Relaxed structures: Ni3In2Se2

In Ni3In2Se2, one Se atom in 8 was replaced by N, S or Te. All runs used one cell of 28 atoms, in which the atoms and the lattice relaxed.

Ni3In2Se2 (R-3m), relaxed in SG4 (VASP):
{"group": "R-3m", "cell": {"a": 5.334, "c": 14.065}, "sites": [["In", "3a", 0, 0, 0], ["In", "3b", 0, 0, 0.5], ["Ni", "9d", 0, 0.5, 0.5], ["Se", "6c", 0, 0, 0.2857]]}

Ni3In2Se2 (R-3m), relaxed in r2SCAN+SOC (our DFT code):
{"group": "R-3m", "cell": {"a": 5.417, "c": 14.161}, "sites": [["In", "3a", 0, 0, 0], ["In", "3b", 0, 0, 0.5], ["Ni", "9d", 0, 0.5, 0.5], ["Se", "6c", 0, 0, 0.2827]]}

Ni3In2Se2 (R-3m), relaxed in HSE06 (our DFT code):
{"group": "R-3m", "cell": {"a": 5.442, "c": 14.109}, "sites": [["In", "3a", 0, 0, 0], ["In", "3b", 0, 0, 0.5], ["Ni", "9d", 0, 0.5, 0.5], ["Se", "6c", 0, 0, 0.2811]]}

N substituting for Se in Ni3In2Se2 (R-3m), 1 in 8, relaxed in r2SCAN (our DFT code):
{"group": "R3m", "cell": {"a": 10.801, "c": 13.869}, "sites": [["In", "3a", 0, 0, 0.0022], ["In", "3a", 0, 0, 0.4392], ["In", "9b", 0.0013, 0.5006, 0.5071], ["In", "9b", 0.1689, 0.3378, 0.3339], ["N", "3a", 0, 0, 0.2686], ["Ni", "9b", 0.0766, 0.1533, 0.1846], ["Ni", "9b", 0.1671, 0.0835, 0.8352], ["Ni", "18c", 0.0842, 0.4164, 0.1636], ["Se", "3a", 0, 0, 0.7155], ["Se", "9b", 0.0076, 0.5038, 0.2829], ["Se", "9b", 0.019, 0.5095, 0.7206]]}

N substituting for Se in Ni3In2Se2 (R-3m), 1 in 8, relaxed in PBEsol (our DFT code):
{"group": "R3m", "cell": {"a": 10.668, "c": 13.792}, "sites": [["In", "3a", 0, 0, 0.0022], ["In", "3a", 0, 0, 0.4401], ["In", "9b", 0.0012, 0.5006, 0.5057], ["In", "9b", 0.1686, 0.3373, 0.3342], ["N", "3a", 0, 0, 0.2693], ["Ni", "9b", 0.0774, 0.1549, 0.1847], ["Ni", "9b", 0.1669, 0.0835, 0.8349], ["Ni", "18c", 0.085, 0.4172, 0.1641], ["Se", "3a", 0, 0, 0.7127], ["Se", "9b", 0.007, 0.5035, 0.2853], ["Se", "9b", 0.0191, 0.5095, 0.7188]]}

N substituting for Se in Ni3In2Se2 (R-3m), 1 in 8, relaxed in SG4 (VASP):
{"group": "R3m", "cell": {"a": 10.645, "c": 13.782}, "sites": [["In", "3a", 0, 0, 0.0025], ["In", "3a", 0, 0, 0.4399], ["In", "9b", 0.0012, 0.5006, 0.5052], ["In", "9b", 0.1687, 0.3375, 0.3344], ["N", "3a", 0, 0, 0.2695], ["Ni", "9b", 0.0776, 0.1552, 0.1842], ["Ni", "9b", 0.1666, 0.0833, 0.8349], ["Ni", "18c", 0.0851, 0.4174, 0.1646], ["Se", "3a", 0, 0, 0.7116], ["Se", "9b", 0.0062, 0.5031, 0.2863], ["Se", "9b", 0.0183, 0.5091, 0.7181]]}

N substituting for Se in Ni3In2Se2 (R-3m), 1 in 8, relaxed in r2SCAN+SOC (our DFT code):
{"group": "R3m", "cell": {"a": 10.8, "c": 13.866}, "sites": [["In", "3a", 0, 0, 0.0021], ["In", "3a", 0, 0, 0.4392], ["In", "9b", 0.0013, 0.5007, 0.5072], ["In", "9b", 0.1689, 0.3378, 0.3339], ["N", "3a", 0, 0, 0.2687], ["Ni", "9b", 0.0766, 0.1533, 0.1847], ["Ni", "9b", 0.1671, 0.0836, 0.8351], ["Ni", "18c", 0.0842, 0.4164, 0.1636], ["Se", "3a", 0, 0, 0.7155], ["Se", "9b", 0.0077, 0.5038, 0.2829], ["Se", "9b", 0.019, 0.5095, 0.7206]]}

N substituting for Se in Ni3In2Se2 (R-3m), 1 in 8, relaxed in HSE06 (our DFT code):
{"group": "R3m", "cell": {"a": 10.842, "c": 13.81}, "sites": [["In", "3a", 0, 0, 0.0027], ["In", "3a", 0, 0, 0.4337], ["In", "9b", 0.001, 0.5005, 0.5077], ["In", "9b", 0.1701, 0.3403, 0.3342], ["N", "3a", 0, 0, 0.2671], ["Ni", "9b", 0.0764, 0.1527, 0.1836], ["Ni", "9b", 0.1667, 0.0833, 0.8352], ["Ni", "18c", 0.0838, 0.4157, 0.1644], ["Se", "3a", 0, 0, 0.7166], ["Se", "9b", 0.006, 0.503, 0.2819], ["Se", "9b", 0.0178, 0.5089, 0.7219]]}

S substituting for Se in Ni3In2Se2 (R-3m), 1 in 8, relaxed in r2SCAN (our DFT code):
{"group": "R3m", "cell": {"a": 10.829, "c": 14.073}, "sites": [["In", "3a", 0, 0, 0.0002], ["In", "3a", 0, 0, 0.4908], ["In", "9b", 0.0007, 0.5004, 0.0002], ["In", "9b", 0.0008, 0.5004, 0.5011], ["Ni", "9b", 0.0824, 0.1648, 0.1711], ["Ni", "9b", 0.1665, 0.0833, 0.8335], ["Ni", "18c", 0.0831, 0.4164, 0.166], ["S", "3a", 0, 0, 0.2766], ["Se", "3a", 0, 0, 0.7164], ["Se", "9b", 0.0012, 0.5006, 0.2829], ["Se", "9b", 0.0039, 0.502, 0.7179]]}

S substituting for Se in Ni3In2Se2 (R-3m), 1 in 8, relaxed in PBEsol (our DFT code):
{"group": "R3m", "cell": {"a": 10.69, "c": 13.982}, "sites": [["In", "3a", 0, 0, 0.0004], ["In", "3a", 0, 0, 0.4899], ["In", "9b", 0.0008, 0.5004, 0.5008], ["In", "9b", 0.0009, 0.5004, 0.0003], ["Ni", "9b", 0.0825, 0.165, 0.1713], ["Ni", "9b", 0.1664, 0.0832, 0.8335], ["Ni", "18c", 0.0832, 0.4165, 0.1661], ["S", "3a", 0, 0, 0.2786], ["Se", "3a", 0, 0, 0.7139], ["Se", "9b", 0.0012, 0.5006, 0.2851], ["Se", "9b", 0.0042, 0.5021, 0.7158]]}

S substituting for Se in Ni3In2Se2 (R-3m), 1 in 8, relaxed in SG4 (VASP):
{"group": "R3m", "cell": {"a": 10.663, "c": 13.978}, "sites": [["In", "3a", 0, 0, 0.0004], ["In", "3a", 0, 0, 0.49], ["In", "9b", 0.0007, 0.5004, 0.5007], ["In", "9b", 0.0008, 0.5004, 0.0003], ["Ni", "9b", 0.0825, 0.165, 0.1712], ["Ni", "9b", 0.1665, 0.0832, 0.8334], ["Ni", "18c", 0.0832, 0.4165, 0.1662], ["S", "3a", 0, 0, 0.2792], ["Se", "3a", 0, 0, 0.713], ["Se", "9b", 0.001, 0.5005, 0.286], ["Se", "9b", 0.0041, 0.5021, 0.715]]}

S substituting for Se in Ni3In2Se2 (R-3m), 1 in 8, relaxed in r2SCAN+SOC (our DFT code):
{"group": "R3m", "cell": {"a": 10.827, "c": 14.073}, "sites": [["In", "3a", 0, 0, 0.0003], ["In", "3a", 0, 0, 0.4908], ["In", "9b", 0.0008, 0.5004, 0.0002], ["In", "9b", 0.0008, 0.5004, 0.5011], ["Ni", "9b", 0.0824, 0.1647, 0.171], ["Ni", "9b", 0.1665, 0.0832, 0.8336], ["Ni", "18c", 0.0831, 0.4164, 0.166], ["S", "3a", 0, 0, 0.2766], ["Se", "3a", 0, 0, 0.7164], ["Se", "9b", 0.0012, 0.5006, 0.2829], ["Se", "9b", 0.0038, 0.5019, 0.7178]]}

S substituting for Se in Ni3In2Se2 (R-3m), 1 in 8, relaxed in HSE06 (our DFT code):
{"group": "R3m", "cell": {"a": 10.874, "c": 14.026}, "sites": [["In", "3a", 0, 0, 0.0001], ["In", "3a", 0, 0, 0.4906], ["In", "9b", 0.0003, 0.5002, 0.0003], ["In", "9b", 0.0008, 0.5004, 0.501], ["Ni", "9b", 0.082, 0.1641, 0.1704], ["Ni", "9b", 0.1665, 0.0833, 0.8336], ["Ni", "18c", 0.0832, 0.4162, 0.1663], ["S", "3a", 0, 0, 0.2752], ["Se", "3a", 0, 0, 0.718], ["Se", "9b", 0.0009, 0.5005, 0.2815], ["Se", "9b", 0.0036, 0.5018, 0.7194]]}

Te substituting for Se in Ni3In2Se2 (R-3m), 1 in 8, relaxed in r2SCAN (our DFT code):
{"group": "R3m", "cell": {"a": 10.853, "c": 14.327}, "sites": [["In", "3a", 0, 0, 0.5091], ["In", "3a", 0, 0, 0.9992], ["In", "9b", 0.1672, 0.3344, 0.8321], ["In", "9b", 0.1685, 0.3371, 0.3335], ["Ni", "9b", 0.0838, 0.1676, 0.1613], ["Ni", "9b", 0.1674, 0.0837, 0.8327], ["Ni", "18c", 0.0838, 0.4164, 0.1679], ["Se", "3a", 0, 0, 0.7189], ["Se", "9b", 0.1673, 0.3347, 0.6152], ["Se", "9b", 0.1687, 0.3373, 0.0505], ["Te", "3a", 0, 0, 0.2897]]}

Te substituting for Se in Ni3In2Se2 (R-3m), 1 in 8, relaxed in PBEsol (our DFT code):
{"group": "R3m", "cell": {"a": 10.71, "c": 14.227}, "sites": [["In", "3a", 0, 0, 0.5095], ["In", "3a", 0, 0, 0.9991], ["In", "9b", 0.1672, 0.3343, 0.8325], ["In", "9b", 0.1687, 0.3375, 0.3334], ["Ni", "9b", 0.0838, 0.1675, 0.1611], ["Ni", "9b", 0.1674, 0.0837, 0.833], ["Ni", "18c", 0.0837, 0.4165, 0.1676], ["Se", "3a", 0, 0, 0.717], ["Se", "9b", 0.1673, 0.3345, 0.6175], ["Se", "9b", 0.1688, 0.3377, 0.0481], ["Te", "3a", 0, 0, 0.292]]}

Te substituting for Se in Ni3In2Se2 (R-3m), 1 in 8, relaxed in SG4 (VASP):
{"group": "R3m", "cell": {"a": 10.683, "c": 14.212}, "sites": [["In", "3a", 0, 0, 0.5097], ["In", "3a", 0, 0, 0.9992], ["In", "9b", 0.1671, 0.3342, 0.8327], ["In", "9b", 0.1688, 0.3375, 0.3333], ["Ni", "9b", 0.0839, 0.1677, 0.1614], ["Ni", "9b", 0.1672, 0.0836, 0.8333], ["Ni", "18c", 0.0837, 0.4167, 0.1673], ["Se", "3a", 0, 0, 0.7163], ["Se", "9b", 0.1671, 0.3342, 0.6184], ["Se", "9b", 0.1687, 0.3374, 0.0471], ["Te", "3a", 0, 0, 0.2928]]}

Te substituting for Se in Ni3In2Se2 (R-3m), 1 in 8, relaxed in r2SCAN+SOC (our DFT code):
{"group": "R3m", "cell": {"a": 10.851, "c": 14.326}, "sites": [["In", "3a", 0, 0, 0.5091], ["In", "3a", 0, 0, 0.9993], ["In", "9b", 0.1672, 0.3344, 0.8321], ["In", "9b", 0.1686, 0.3371, 0.3335], ["Ni", "9b", 0.0839, 0.1677, 0.1614], ["Ni", "9b", 0.1674, 0.0837, 0.8326], ["Ni", "18c", 0.0837, 0.4164, 0.1679], ["Se", "3a", 0, 0, 0.7188], ["Se", "9b", 0.1674, 0.3347, 0.6152], ["Se", "9b", 0.1686, 0.3372, 0.0505], ["Te", "3a", 0, 0, 0.2897]]}

Te substituting for Se in Ni3In2Se2 (R-3m), 1 in 8, relaxed in HSE06 (our DFT code):
{"group": "R3m", "cell": {"a": 10.901, "c": 14.269}, "sites": [["In", "3a", 0, 0, 0.0001], ["In", "3a", 0, 0, 0.5091], ["In", "9b", 0.1672, 0.3345, 0.8323], ["In", "9b", 0.1684, 0.3367, 0.3331], ["Ni", "9b", 0.0847, 0.1694, 0.1625], ["Ni", "9b", 0.1669, 0.0834, 0.8328], ["Ni", "18c", 0.0001, 0.2497, 0.5006], ["Se", "3a", 0, 0, 0.7203], ["Se", "9b", 0.1672, 0.3344, 0.6136], ["Se", "9b", 0.1687, 0.3373, 0.0519], ["Te", "3a", 0, 0, 0.2882]]}
